Relaxed structures: ZrCu2Sn

One point defect at a time was put into ZrCu2Sn: Sn vacancy; Cu-on-Sn antisite; H interstitial. The perfect cell has 32 atoms. Its lattice was held, and the atoms relaxed.

A neutral Sn vacancy in ZrCu2Sn (P63/mmc), 32-atom cell, relaxed in r2SCAN:
{"group": "P-3m1", "cell": {"a": 8.588, "c": 8.433}, "sites": [["Cu", "2d", "1/3", "2/3", 0.1051], ["Cu", "2d", "1/3", "2/3", 0.404], ["Cu", "6i", 0.1515, 0.303, 0.9142], ["Cu", "6i", 0.1664, 0.3328, 0.6136], ["Sn", "1b", 0, 0, 0.5], ["Sn", "3e", 0, 0.5, 0], ["Sn", "3f", 0, 0.5, 0.5], ["Zr", "2d", "1/3", "2/3", 0.7594], ["Zr", "6i", 0.1697, 0.3395, 0.2487]]}

A neutral Sn vacancy in ZrCu2Sn (P63/mmc), 32-atom cell, relaxed in PBEsol:
{"group": "P-3m1", "cell": {"a": 8.559, "c": 8.305}, "sites": [["Cu", "2d", "1/3", "2/3", 0.1049], ["Cu", "2d", "1/3", "2/3", 0.4049], ["Cu", "6i", 0.1509, 0.3017, 0.914], ["Cu", "6i", 0.1665, 0.333, 0.6125], ["Sn", "1b", 0, 0, 0.5], ["Sn", "3e", 0, 0.5, 0], ["Sn", "3f", 0, 0.5, 0.5], ["Zr", "2d", "1/3", "2/3", 0.7595], ["Zr", "6i", 0.1697, 0.3394, 0.2493]]}

A neutral Cu-on-Sn antisite in ZrCu2Sn (P63/mmc), 32-atom cell, relaxed in r2SCAN:
{"group": "P-3m1", "cell": {"a": 8.588, "c": 8.433}, "sites": [["Cu", "1a", 0, 0, 0], ["Cu", "2d", "1/3", "2/3", 0.1034], ["Cu", "2d", "1/3", "2/3", 0.3991], ["Cu", "6i", 0.1582, 0.3165, 0.907], ["Cu", "6i", 0.1666, 0.3333, 0.6086], ["Sn", "1b", 0, 0, 0.5], ["Sn", "3e", 0, 0.5, 0], ["Sn", "3f", 0, 0.5, 0.5], ["Zr", "2d", "1/3", "2/3", 0.756], ["Zr", "6i", 0.1668, 0.3337, 0.2471]]}

A neutral Cu-on-Sn antisite in ZrCu2Sn (P63/mmc), 32-atom cell, relaxed in PBEsol:
{"group": "P-3m1", "cell": {"a": 8.559, "c": 8.305}, "sites": [["Cu", "1a", 0, 0, 0], ["Cu", "2d", "1/3", "2/3", 0.1032], ["Cu", "2d", "1/3", "2/3", 0.4], ["Cu", "6i", 0.1584, 0.3168, 0.9071], ["Cu", "6i", 0.1668, 0.3336, 0.6073], ["Sn", "1b", 0, 0, 0.5], ["Sn", "3e", 0, 0.5, 0], ["Sn", "3f", 0, 0.5, 0.5], ["Zr", "2d", "1/3", "2/3", 0.7559], ["Zr", "6i", 0.1666, 0.3331, 0.2476]]}

A neutral H interstitial in ZrCu2Sn (P63/mmc), 32-atom cell, relaxed in r2SCAN:
{"group": "Amm2", "cell": {"a": 8.433, "b": 8.588, "c": 14.875}, "sites": [["Cu", "4c", 0.1474, 0, 0.3352], ["Cu", "4c", 0.1578, 0, 0.8322], ["Cu", "4c", 0.3525, 0, 0.6686], ["Cu", "4c", 0.3542, 0, 0.1705], ["Cu", "8f", 0.1475, 0.2486, 0.0844], ["Cu", "8f", 0.3523, 0.2492, 0.9183], ["H", "2a", 0, 0, 0.9004], ["Sn", "4c", 0.2506, 0, 0.5017], ["Sn", "4c", 0.2578, 0, 0.004], ["Sn", "8f", 0.2492, 0.2489, 0.2514], ["Zr", "2a", 0, 0, 0.1681], ["Zr", "2a", 0, 0, 0.664], ["Zr", "2b", 0.5, 0, 0.3369], ["Zr", "2b", 0.5, 0, 0.8348], ["Zr", "4d", 0, 0.2489, 0.419], ["Zr", "4e", 0.5, 0.2491, 0.5861]]}

A neutral H interstitial in ZrCu2Sn (P63/mmc), 32-atom cell, relaxed in PBEsol:
{"group": "Amm2", "cell": {"a": 8.305, "b": 8.559, "c": 14.825}, "sites": [["Cu", "4c", 0.1485, 0, 0.6651], ["Cu", "4c", 0.1557, 0, 0.1678], ["Cu", "4c", 0.3516, 0, 0.3316], ["Cu", "4c", 0.3531, 0, 0.8299], ["Cu", "8f", 0.1485, 0.2484, 0.9156], ["Cu", "8f", 0.3515, 0.2495, 0.0819], ["H", "2a", 0, 0, 0.0941], ["Sn", "4c", 0.2506, 0, 0.4984], ["Sn", "4c", 0.2587, 0, 0.9965], ["Sn", "8f", 0.2494, 0.2491, 0.7488], ["Zr", "2a", 0, 0, 0.3359], ["Zr", "2a", 0, 0, 0.832], ["Zr", "2b", 0.5, 0, 0.1654], ["Zr", "2b", 0.5, 0, 0.6635], ["Zr", "4d", 0, 0.2483, 0.5811], ["Zr", "4e", 0.5, 0.2489, 0.4141]]}
